Relaxed structures: PtNi3

Superlattices of PtNi3 and MnNi3 were built with (001) interfaces. Each has n planes of Pt and then n of Mn, and n was varied. Each stands free: its atoms and lattice relaxed, so the two kinds of layer share one in-plane lattice. The two pure crystals are given unstrained, in the same structure.

PtNi3 (Pm-3m), spin-polarized, relaxed in LDA (our DFT code):
{"group": "Pm-3m", "cell": {"a": 3.564}, "sites": [["Ni", "3c", 0, 0.5, 0.5], ["Pt", "1a", 0, 0, 0]]}

MnPtNi6 (P4/mmm), 1 + 1 superlattice, spin-polarized, relaxed in PBEsol (VASP):
{"group": "P4/mmm", "cell": {"a": 3.553, "c": 7.118}, "sites": [["Mn", "1a", 0, 0, 0], ["Ni", "1c", 0.5, 0.5, 0], ["Ni", "1d", 0.5, 0.5, 0.5], ["Ni", "4i", 0, 0.5, 0.2424], ["Pt", "1b", 0, 0, 0.5]]}

MnPtNi6 (P4/mmm), 1 + 1 superlattice, spin-polarized, relaxed in LDA (our DFT code):
{"group": "P4/mmm", "cell": {"a": 3.512, "c": 7.005}, "sites": [["Mn", "1a", 0, 0, 0], ["Ni", "1c", 0.5, 0.5, 0], ["Ni", "1d", 0.5, 0.5, 0.5], ["Ni", "4i", 0, 0.5, 0.2394], ["Pt", "1b", 0, 0, 0.5]]}

MnPtNi6 (P4/mmm), 1 + 1 superlattice, spin-polarized, relaxed in r2SCAN (our DFT code) (doubtful):
{"group": "P4/mmm", "cell": {"a": 3.587, "c": 7.199}, "sites": [["Mn", "1a", 0, 0, 0], ["Ni", "1c", 0.5, 0.5, 0], ["Ni", "1d", 0.5, 0.5, 0.5], ["Ni", "4i", 0, 0.5, 0.2461], ["Pt", "1b", 0, 0, 0.5]]}

MnPtNi6 (P4/mmm), 2 + 2 superlattice, spin-polarized, relaxed in PBEsol (VASP) (doubtful):
{"group": "P4/mmm", "cell": {"a": 3.555, "c": 14.229}, "sites": [["Mn", "2g", 0, 0, 0.121], ["Ni", "2e", 0, 0.5, 0.5], ["Ni", "2f", 0, 0.5, 0], ["Ni", "2h", 0.5, 0.5, 0.1216], ["Ni", "2h", 0.5, 0.5, 0.37], ["Ni", "4i", 0, 0.5, 0.2429], ["Pt", "2g", 0, 0, 0.3728]]}

MnPtNi6 (P4/mmm), 2 + 2 superlattice, spin-polarized, relaxed in LDA (our DFT code):
{"group": "P4/mmm", "cell": {"a": 3.513, "c": 14.034}, "sites": [["Mn", "2g", 0, 0, 0.1207], ["Ni", "2e", 0, 0.5, 0.5], ["Ni", "2f", 0, 0.5, 0], ["Ni", "2h", 0.5, 0.5, 0.1208], ["Ni", "2h", 0.5, 0.5, 0.3692], ["Ni", "4i", 0, 0.5, 0.2411], ["Pt", "2g", 0, 0, 0.3721]]}

MnPtNi6 (P4/mmm), 2 + 2 superlattice, spin-polarized, relaxed in r2SCAN (our DFT code):
{"group": "P4/mmm", "cell": {"a": 3.586, "c": 14.37}, "sites": [["Mn", "2g", 0, 0, 0.1213], ["Ni", "2e", 0, 0.5, 0.5], ["Ni", "2f", 0, 0.5, 0], ["Ni", "2h", 0.5, 0.5, 0.1227], ["Ni", "2h", 0.5, 0.5, 0.3707], ["Ni", "4i", 0, 0.5, 0.2448], ["Pt", "2g", 0, 0, 0.3735]]}

MnNi3 (Pm-3m), spin-polarized, relaxed in PBEsol (VASP):
{"group": "Pm-3m", "cell": {"a": 3.505}, "sites": [["Mn", "1a", 0, 0, 0], ["Ni", "3c", 0, 0.5, 0.5]]}
